Relaxed structures: CaMg14Mn

One point defect at a time was put into CaMg14Mn: Mg vacancy (site 6 of 7); C interstitial. The perfect cell has 32 atoms. Its lattice was held, and the atoms relaxed.

CaMg14Mn (Amm2), spin-polarized, relaxed in PBEsol (VASP):
{"group": "Amm2", "cell": {"a": 10.215, "b": 6.351, "c": 11.185}, "sites": [["Ca", "2b", 0.5, 0, 0.8258], ["Mg", "2a", 0, 0, 0.3318], ["Mg", "2a", 0, 0, 0.8343], ["Mg", "4c", 0.2409, 0, 0.6651], ["Mg", "4c", 0.2673, 0, 0.1749], ["Mg", "4d", 0, 0.2453, 0.0831], ["Mg", "4e", 0.5, 0.2434, 0.5748], ["Mg", "8f", 0.2504, 0.2433, 0.4178], ["Mn", "2b", 0.5, 0, 0.3408]]}

A neutral Mg vacancy (site 6 of 7) in CaMg14Mn (Amm2), 32-atom cell, spin-polarized, relaxed in PBEsol (VASP):
31
Lattice="0 -6.3505 0 10.2151 0 0 0 0 11.1849" pbc="T T T"
Mg 2.492 -4.689 0.831
Mg 2.492 -1.662 0.831
Mg 7.581 -4.753 0.973
Mg 7.581 -1.598 0.973
Mn 5.093 -3.175 1.838
Mg 10.174 -3.175 1.849
Mg 0.055 0 1.872
Ca 4.85 0 2.126
Mg 2.775 -3.175 3.572
Mg 7.551 -3.175 3.673
Mg 7.762 0 3.745
Mg 0.095 -4.762 4.607
Mg 0.095 -1.588 4.607
Mg 5.194 -4.762 4.813
Mg 5.194 -1.589 4.813
Mg 2.601 -4.821 6.435
Mg 2.601 -1.53 6.435
Mg 7.705 -4.795 6.525
Mg 7.705 -1.556 6.525
Mn 5.125 0 7.345
Mg 0.017 -3.175 7.398
Mg 0.049 0 7.43
Ca 5.114 -3.175 7.601
Mg 2.739 0 9.185
Mg 7.462 0 9.222
Mg 2.417 -3.175 9.285
Mg 7.74 -3.175 9.384
Mg 10.171 -4.8 10.238
Mg 10.171 -1.551 10.238
Mg 5.086 -4.735 10.42
Mg 5.086 -1.616 10.42

A neutral C interstitial in CaMg14Mn (Amm2), 32-atom cell, spin-polarized, relaxed in PBEsol (VASP):
33
Lattice="0 -6.3505 0 10.2151 0 0 0 0 11.1849" pbc="T T T"
Mg 2.6 -4.712 0.937
Mg 7.68 -4.681 0.871
Mg 2.62 -1.632 0.87
Mg 7.747 -1.579 0.896
Mn 5.157 -3.181 1.691
Mg 0.059 -6.334 1.821
Ca 5.157 -6.344 1.934
Mg 0.05 -3.165 1.868
Mg 2.799 -3.057 3.618
Mg 7.498 -3.049 3.601
Mg 2.503 -6.243 3.723
Mg 7.801 -6.229 3.706
Mg 0.02 -1.542 4.598
Mg 5.163 -4.658 4.692
Mg 0.046 -4.647 4.665
Mg 5.144 -1.355 4.801
Mg 2.518 -1.482 6.414
Mg 2.625 -4.725 6.503
Mg 7.641 -4.73 6.509
Mg 7.718 -1.459 6.465
Mg 0.011 -6.266 7.438
Mg 0.019 -3.098 7.42
Mn 5.025 -6.087 7.508
Ca 5.128 -2.948 7.531
C 3.905 -4.857 8.329
Mg 2.709 -0.148 9.232
Mg 7.548 -0.01 9.198
Mg 2.554 -3.331 9.265
Mg 7.809 -3.169 9.319
Mg 0.035 -4.802 10.246
Mg 5.12 -4.748 10.223
Mg 0.076 -1.586 10.215
Mg 5.206 -1.63 10.399
